Monoclinic Ir2Bi2TeS from first principles

Ir2Bi2TeS was modelled from IrBiTe (P213) by replacing 50% of the Te by S in an ordered pattern.

Method
VASP relaxed the cell in HSE06, with PBE PAW potentials (S, Te_GW, Ir, Bi_d), a 450 eV cutoff, Gaussian smearing of 0.02 eV, 25% exact exchange screened at 0.2 1/Å, and energies, forces and stresses corrected to twice the k-points along each axis by r2SCAN's change. A copy was also relaxed with r2SCAN (VASP).

Computing times, on virtual CPUs of a shared AMD EPYC server
Method | k-points | One run
HSE06 (VASP) | 3×3×3 | not given
r2SCAN (VASP) | 4×4×4 | not given
MS2 (VASP) | 4×4×4 | not given
TASK (GPAW) | 4×4×4 | 1.7 min on 8 CPUs
M06-HF (VASP) | 2×2×2 | not given
One run is the wall time to compute the 12-atom cell from scratch, at fixed geometry with those k-points, plus any analysis of its bands, orbitals and charges, which differs between methods. Semilocal runs correct the energies, forces and stresses of HSE06 (VASP) for a coarse k-mesh, and a single run's time leaves them out.

Spin-orbit coupling is left out of the properties listed below, though the crystal holds Bi, Ir and Te. The formation energy's elemental references include the S8 molecule. The HSE06 k-mesh is coarse, which can put its gap about 0.05 eV off.

Structure
The crystal is monoclinic (P21). Its primitive cell in extended XYZ format, in Å:
12
Lattice="6.3602 0.0816 0 0.0815 6.3487 0 0 0 6.3562" pbc="T T T"
S 3.988 3.975 3.925
S 5.634 2.496 0.747
Te 0.86 5.579 2.406
Te 2.401 0.811 5.584
Ir 0.031 0.136 0.08
Ir 3.231 6.253 3.258
Ir 3.356 3.161 6.256
Ir 6.266 3.31 3.078
Bi 2.445 2.408 2.372
Bi 0.817 3.982 5.55
Bi 5.489 0.937 4.029
Bi 4.133 5.535 0.851

Stability
At 0 K, the machine-learned potential PET-OMAD-S finds no imaginary vibration at the zone centre. Its HSE06 energy of mixing from IrBiTe and IrBiS in the P213 structure is +62 meV/atom.

Properties
Property | Method and value
Band gap (eV) | HSE06 gives 0.74, r2SCAN gives 0.33
Formation energy (eV/atom) | HSE06 gives −0.356, r2SCAN gives −0.266
Volume per atom (Å³) | HSE06 gives 21.38, r2SCAN gives 21.83

In HSE06 the gap is indirect. M06-HF typically makes a semiconductor's gap 4.5 eV too wide. The hybrid M06-HF in the program VASP disagrees on the band gap, giving 5.00 eV.